Relaxed structures: Pd5AuIn6

Films of Pd5AuIn6 with (001) faces were cut to different thicknesses. Each has the bulk's composition, and bare surfaces. Indices refer to the conventional cell of the ordered crystal (P2/m). On the cubic axes of the simpler crystal in which Pd and Au aren't told apart, (001) is of the type {110}. The in-plane lattice was held at the bulk's, and all atoms relaxed.

The (001) surface of Pd5AuIn6 (P2/m), 7.0 Å film, relaxed in PBEsol:
12
Lattice="4.6269 0 0 0 6.5123 0 0 0 17.7555" pbc="T T F"
In 2.584 1.61 6.375
In 2.584 4.902 6.375
Pd 0.271 0 6.703
Pd 0.271 3.256 6.673
Pd 2.584 0 8.878
In 0.271 1.602 8.878
Au 2.584 3.256 8.878
In 0.271 4.911 8.878
Pd 0.27 0 11.053
Pd 0.27 3.256 11.083
In 2.584 1.61 11.381
In 2.584 4.902 11.381

The (001) surface of Pd5AuIn6 (P2/m), 14.0 Å film, relaxed in PBEsol:
24
Lattice="4.6269 0 0 0 6.5123 0 0 0 24.7351" pbc="T T F"
In 2.709 1.603 6.374
In 2.709 4.909 6.374
Pd 0.396 0 6.696
Pd 0.395 3.256 6.695
In 0.398 1.6 8.87
Au 2.71 3.256 8.875
In 0.398 4.912 8.87
Pd 2.711 0 8.986
Pd 0.403 0 11.166
In 2.718 1.61 11.243
In 2.718 4.902 11.243
Pd 0.405 3.256 11.262
In 0.408 1.61 13.492
Pd 2.72 3.256 13.473
In 0.408 4.902 13.492
Pd 2.722 0 13.569
Pd 0.414 0 15.749
In 2.728 1.6 15.865
Au 0.415 3.256 15.86
In 2.728 4.912 15.865
Pd 2.73 0 18.039
Pd 2.73 3.256 18.041
In 0.416 1.603 18.361
In 0.416 4.909 18.361

The (001) surface of Pd5AuIn6 (P2/m), 20.9 Å film, relaxed in PBEsol:
36
Lattice="4.6269 0 0 0 6.5123 0 0 0 31.7147" pbc="T T F"
In 2.835 1.612 6.348
In 2.835 4.901 6.348
Pd 0.522 0 6.66
Pd 0.521 3.256 6.652
In 0.524 1.601 8.835
In 0.524 4.911 8.835
Au 2.837 3.256 8.897
Pd 2.838 0 8.988
Pd 0.53 0 11.125
In 2.844 1.608 11.25
Pd 0.531 3.256 11.244
In 2.844 4.904 11.25
In 0.534 1.595 13.49
Pd 2.847 3.256 13.488
In 0.534 4.917 13.49
Pd 2.848 0 13.586
Pd 0.541 0 15.857
In 2.855 1.611 15.857
Au 0.541 3.256 15.857
In 2.855 4.901 15.857
Pd 2.861 0 18.128
In 0.548 1.595 18.225
Pd 2.862 3.256 18.227
In 0.548 4.917 18.225
In 2.865 1.608 20.465
Pd 0.551 3.256 20.471
In 2.865 4.904 20.465
Pd 0.553 0 20.59
Pd 2.871 0 22.727
Au 2.872 3.256 22.818
In 0.558 1.601 22.88
In 0.558 4.911 22.88
Pd 0.561 0 25.055
Pd 0.561 3.256 25.063
In 2.874 1.612 25.367
In 2.874 4.901 25.367
